Hexagonal FeNbSe4 from first principles

The starting structure is that of MoTe2 (P6_3/mmc), with Te replaced by Se and Mo replaced by equal parts of Fe and Nb in one ordered arrangement.

Method
Structure relaxed by rev-vdW-DF2 in the program VASP. Also run on that structure: r2SCAN (VASP).

Computing times, on virtual CPUs of a shared server
Method | k-points | One run
rev-vdW-DF2 (VASP) | 14×14×3 | 2.2 min on 6 CPUs
r2SCAN (VASP) | 14×14×3 | 9.5 min on 4 CPUs
One run is the wall time to compute the 6-atom cell from scratch, at fixed geometry with those k-points, plus any analysis of its bands, orbitals and charges, which differs between methods.

The density of states is a broadened average over interpolated bands, and can be 20% or more from the value at the Fermi level itself. The spins were started parallel, and another order may lie lower. The k-mesh alone can make changes of about 3% in the density of states, so its trend here is hardly resolved.

Structure
data_FeNbSe4
_symmetry_space_group_name_H-M 'P-6m2'
_symmetry_Int_Tables_number 187
_cell_length_a 3.391
_cell_length_b 3.391
_cell_length_c 12.223
_cell_angle_alpha 90
_cell_angle_beta 90
_cell_angle_gamma 120
loop_
_atom_site_label
_atom_site_fract_x
_atom_site_fract_y
_atom_site_fract_z
Fe1 0 0 0.5
Se1 0.6667 0.3333 0.3829
Se2 0 0 0.1393
Nb1 0.6667 0.3333 0

Properties
Property | Method and value
Formation energy (eV/atom) | rev-vdW-DF2 gives −0.550
Spin moment per atom (μB) | rev-vdW-DF2 gives 0.25, r2SCAN gives 0.32
Volume per atom (Å³) | rev-vdW-DF2 gives 20.29
Density of states at E_F (states/eV per atom) | rev-vdW-DF2 gives 0.72, r2SCAN gives 0.59

It has no band gap in rev-vdW-DF2, and the states at the Fermi level are mainly Fe d, Nb d and Se p. LDA in the program GPAW has no result, as it didn't converge within the allowed steps.